Relaxed structures: Ti3IrSi4

In Ti3IrSi4, one Ir atom in 4 was replaced by Fe or Ag. All runs used one cell of 32 atoms, in which the atoms and the lattice relaxed.

Ti3IrSi4 (Pm), relaxed in LDA:
{"group": "Pm", "cell": {"a": 4.858, "b": 3.737, "c": 6.084, "beta": 91.51}, "sites": [["Ir", "1b", 0.128, 0.5, 0.8258], ["Si", "1a", 0.1449, 0, 0.5577], ["Si", "1a", 0.3454, 0, 0.0348], ["Si", "1b", 0.651, 0.5, 0.9487], ["Si", "1b", 0.8578, 0.5, 0.4542], ["Ti", "1a", 0.6393, 0, 0.6745], ["Ti", "1a", 0.8607, 0, 0.1773], ["Ti", "1b", 0.373, 0.5, 0.327]]}

Fe substituting for Ir in Ti3IrSi4 (Pm), 1 in 4, relaxed in LDA:
32
Lattice="-4.7527 0 5.9893 4.9413 0 6.1322 4.847 7.4444 0.0715" pbc="T T T"
Fe 0.699 1.861 1.128
Ti 3.14 3.75 2.029
Si 0.753 0.038 2.63
Si 0.753 3.684 2.63
Si -0.626 1.861 3.22
Si 4.217 5.607 3.381
Ti 1.86 1.861 4.104
Ti 1.861 5.574 4.112
Ti 6.708 5.592 4.183
Ti -0.605 0.044 4.974
Ti -0.605 3.678 4.974
Ti 4.246 3.724 5.042
Si 1.768 0.024 5.88
Si -3.123 0.05 5.854
Si 1.768 3.698 5.88
Si 6.571 3.672 5.997
Si -1.65 1.861 6.385
Si 3.241 5.597 6.391
Si 3.373 1.861 6.453
Si 8.088 5.57 6.463
Ir 0.707 1.861 7.131
Ir 0.724 5.581 7.112
Ir 5.571 5.586 7.183
Ti 3.222 3.739 8.07
Ti 3.234 7.416 8.09
Ti 8.069 7.428 8.142
Si 0.84 3.728 8.757
Si 5.687 7.438 8.829
Si -0.545 1.861 9.351
Si 4.311 5.559 9.442
Ti 1.973 1.861 10.171
Ti 4.341 7.443 11.103

Ag substituting for Ir in Ti3IrSi4 (Pm), 1 in 4, relaxed in LDA:
32
Lattice="-4.8125 0 6.1306 4.9502 0 6.235 4.8814 7.4202 0.0522" pbc="T T T"
Ag 0.529 1.855 0.908
Ti 3.15 3.686 2.035
Si 0.748 0.026 2.795
Si 0.748 3.684 2.795
Si 4.232 5.57 3.386
Si -0.65 1.855 3.459
Ti 1.858 1.855 4.237
Ti 1.895 5.557 4.169
Ti 6.776 5.573 4.221
Ti -0.613 3.786 5.096
Ti 4.25 3.765 5.113
Ti 4.269 7.344 5.149
Si 1.794 7.381 5.923
Si 6.676 3.749 5.975
Si 1.736 3.755 6.007
Si 6.618 7.375 6.059
Si -1.588 1.855 6.456
Si 3.121 1.855 6.471
Si 3.266 5.549 6.584
Si 8.148 5.582 6.636
Ir 0.7 1.855 7.26
Ir 5.607 5.505 7.345
Ir 0.725 5.625 7.293
Ti -1.663 0.024 8.166
Ti 3.204 0.055 8.251
Ti 3.204 3.655 8.251
Si 0.801 0.002 8.917
Si 0.801 3.709 8.917
Si -0.602 1.855 9.592
Si 4.3 5.561 9.569
Ti 1.944 1.855 10.355
Ti 4.319 7.365 11.296

Ag substituting for Ir in Ti3IrSi4 (Pm), 1 in 4, relaxed in r2SCAN:
32
Lattice="-4.8612 0 6.2699 5.0032 0 6.3789 4.9322 7.469 0.0545" pbc="T T T"
Ti 3.179 3.721 2.082
Si 0.75 0.018 2.862
Si 0.75 3.717 2.862
Si -0.638 1.867 3.52
Si 4.296 5.603 3.463
Ti 1.895 1.867 4.338
Ti 1.936 5.593 4.28
Ti 6.868 5.61 4.334
Ti -0.617 3.801 5.208
Ti 4.293 3.777 5.218
Ti 4.316 7.403 5.262
Si 6.75 3.781 6.123
Si 1.818 7.423 6.068
Si 1.751 3.782 6.163
Si 6.683 7.422 6.217
Si -1.62 1.867 6.619
Si 3.126 1.867 6.632
Si 3.299 5.582 6.733
Si 8.231 5.621 6.787
Ag 5.521 1.867 7.293
Ir 0.689 1.867 7.425
Ir 5.653 5.537 7.509
Ir 0.721 5.667 7.454
Ti -1.682 0.014 8.352
Ti 3.241 0.049 8.443
Ti 3.241 3.686 8.443
Si 0.809 0.001 9.109
Si 0.809 3.734 9.109
Si -0.59 1.867 9.783
Si 4.367 5.6 9.788
Ti 1.981 1.867 10.609
Ti 4.364 7.426 11.543
